Cu3TaSeS3 (R3m)

This crystal was derived from Cu3TaS4 (P-43m) by replacing 25% of the S by Se in an ordered pattern.

The geometry is from PBEsol (Quantum ESPRESSO, 50 Ry cutoff) under symmetry constraints. Single-point runs followed with the hybrid HSE06 (VASP). Values from the machine-learned potential PET-OMat-S follow a separate relaxation.

Computing times, on virtual CPUs of a shared server
Method | k-points | One run
PBEsol (Quantum ESPRESSO) | 5×5×5 | 2.4 min on 4 CPUs
HSE06 (VASP) | 3×3×3 | not given
PET-OMat-S | n/a | under 1 s on 1 CPU
One run is the wall time to compute the 8-atom cell from scratch, at fixed geometry with those k-points, plus any analysis of its bands, orbitals and charges, which differs between methods.

The HSE06 k-mesh misses a band edge, which was reached by a step of 0.37 eV along the PBEsol bands. The formation energy's elemental references include the S8 molecule.

data_Cu3TaSeS3
_symmetry_space_group_name_H-M 'R3m'
_symmetry_Int_Tables_number 160
_cell_length_a 7.794
_cell_length_b 7.794
_cell_length_c 9.284
_cell_angle_alpha 90
_cell_angle_beta 90
_cell_angle_gamma 120
loop_
_atom_site_label
_atom_site_fract_x
_atom_site_fract_y
_atom_site_fract_z
Se1 0 0 0.2631
S1 0.5063 0.0125 0.2484
Cu1 0.3389 0.1695 0.1636
Ta1 0 0 0.0009

At 0 K, PBEsol in the program VASP finds no imaginary vibration at the zone centre. Its PBEsol energy of mixing from Cu3TaS4 and Cu3TaSe4 in the P-43m structure is −3 meV/atom.

Band gap (eV): PBEsol gives 1.77, HSE06 gives 2.81
Formation energy (eV/atom): PBEsol gives −0.595, PET-OMat-S gives −0.605
Volume per atom (Å³): PBEsol gives 20.35, PET-OMat-S gives 21.62
Bulk modulus (GPa): PET-OMat-S gives 37
Harmonic-mean electron mass (m_e): PBEsol gives 1.208
Harmonic-mean hole mass (m_e): PBEsol gives 0.69
Shear modulus (GPa): PET-OMat-S gives 24

In PBEsol the gap is indirect; the valence edge is mainly Cu d and S p.